Ba5Cr2V3O14 (P1)

The starting structure is that of Ba5V5O14 (P-3m1), with the V on one of its sites replaced by Cr.

VASP relaxed the atoms and the lattice in PBE+U, with PBE PAW potentials (O, V_pv, Cr_pv, Ba_sv_GW), a 520 eV cutoff, Gaussian smearing of 0.05 eV, U = 3.25 eV on V d, U = 3.7 eV on Cr d and 5×5×2 k-points along the computed cell's own vectors. r2SCAN was run once at that geometry, with no U, from the same starting spins. Its potential for Cr has the 3p shell in the core. The spins are collinear and spin–orbit coupling is left out, so no moment has an orbital part. An atom's moment is the part within a sphere round it, so the atoms' moments needn't add up to the cell's. In a test, such moments on V to Ni lay typically 0.2 to 0.4 μB from measured ordered moments. In a test, a search of spin orders like the one below ended with antiparallel spins for three in four known antiferromagnets, and with parallel ones for seven in eight ferromagnets.

Computing times, on virtual CPUs of a shared Intel Xeon server
Method | k-points | Work | Runs | Total CPU time
PBE+U (VASP) | 5×5×2 | 1 cell of 24 atoms, relaxed | 27 | 34 h
r2SCAN (VASP) | 5×5×2 | 1 cell of 24 atoms, fixed geometry | 1 | 4 h
A total includes any relaxation, mostly from another method's geometry, and further runs for band edges, spin states, other properties or references, whose cells and meshes can differ.

The PBE+U formation energy is against the pure elements, each relaxed by the same method but with no U on V or Cr. It includes the fitted corrections of Wang et al. (2021) that the Materials Project uses: −0.687 eV for each O, −1.700 eV for each V and −1.999 eV for each Cr. In a test on known compounds, such values lay typically 0.05 eV per atom from measured enthalpies, and over 0.18 in one case of ten. It doesn't show whether the crystal is stable against other compounds.

The crystal is triclinic, P1 (No. 1), with a = 5.831 Å, b = 5.847 Å, c = 12.136 Å, α = 90.5°, β = 90.0°, γ = 119.9°. These and the sites are of the conventional cell, and the computed one has 24 atoms.

Element | Site | Position | Spin moment in PBE+U (μB) | Spin moment in r2SCAN (μB)
O | 1a | 0.8508, 0.1604, 0.8941 | −0.01 | −0.02
O | 1a | 0.8499, 0.7068, 0.9016 | −0.03 | −0.03
O | 1a | 0.3058, 0.1612, 0.8948 | −0.01 | −0.02
O | 1a | 0.6942, 0.8499, 0.1042 | −0.01 | −0.01
O | 1a | 0.1471, 0.2997, 0.1005 | −0.03 | −0.03
O | 1a | 0.1543, 0.8505, 0.1023 | −0.01 | −0.01
O | 1a | 0.8330, 0.1495, 0.3191 | 0.00 | 0.01
O | 1a | 0.8279, 0.6420, 0.3017 | 0.02 | 0.04
O | 1a | 0.3269, 0.1536, 0.3126 | 0.00 | 0.01
O | 1a | 0.6646, 0.8247, 0.6912 | −0.01 | −0.02
O | 1a | 0.3391, 0.7115, 0.4898 | 0.05 | 0.02
O | 1a | 0.6752, 0.3764, 0.5102 | −0.04 | −0.01
O | 1a | 0.1642, 0.3237, 0.6785 | 0.00 | −0.02
O | 1a | 0.1644, 0.8209, 0.6966 | −0.01 | −0.03
V | 1a | 0.0009, 0.0056, 0.9993 | 1.08 | 1.14
V | 1a | 0.0029, 0.0067, 0.7855 | 1.79 | 1.68
V | 1a | 0.9954, 0.9904, 0.2132 | 1.82 | 1.75
Cr | 1a | 0.6630, 0.3223, 0.3703 | 1.99 | 1.87
Cr | 1a | 0.3330, 0.6633, 0.6295 | −1.91 | −1.74
Ba | 1a | 0.6673, 0.3384, 0.0756 | 0.00 | 0.00
Ba | 1a | 0.3343, 0.6738, 0.9237 | 0.00 | 0.00
Ba | 1a | 0.6651, 0.3305, 0.7300 | 0.00 | 0.00
Ba | 1a | 0.3328, 0.6635, 0.2691 | 0.00 | 0.00
Ba | 1a | 0.9914, 0.9549, 0.4994 | 0.00 | 0.00

Property | Method and value
Net spin moment of the 24-atom cell | PBE+U gives 5.00 μB, r2SCAN gives 5.00 μB
Formation energy | PBE+U gives −2.756 eV/atom
Volume | PBE+U gives 14.95 Å³ per atom

In PBE+U the state given has antiparallel spins that don't cancel, and a gap at the computed k-points. Its spins started with sizes of 3 μB on V and 4 μB on Cr. The crystal was first relaxed from a start with parallel spins, and two other patterns of signs were then tried at that geometry. The lower lay 1 meV per atom of Cr or V below the first state, so it was relaxed in its turn and was taken further. The first had parallel spins, with a net moment of 9.00 μB for this cell. So small a difference leaves the true order open. While the symmetry was kept, the lowest of these states had partly filled d levels and no gap. So it was relaxed again with no symmetry, which lets the d orbitals fill otherwise. That lowered it by 41 meV per atom, and gave the structure and values here. The orders weren't compared again. Any distortions of under 0.02 Å were then averaged out. The crystal started in the space group P-3m1 and ended in P1. That change may belong to this one state at 0 K, and need not be seen in a sample.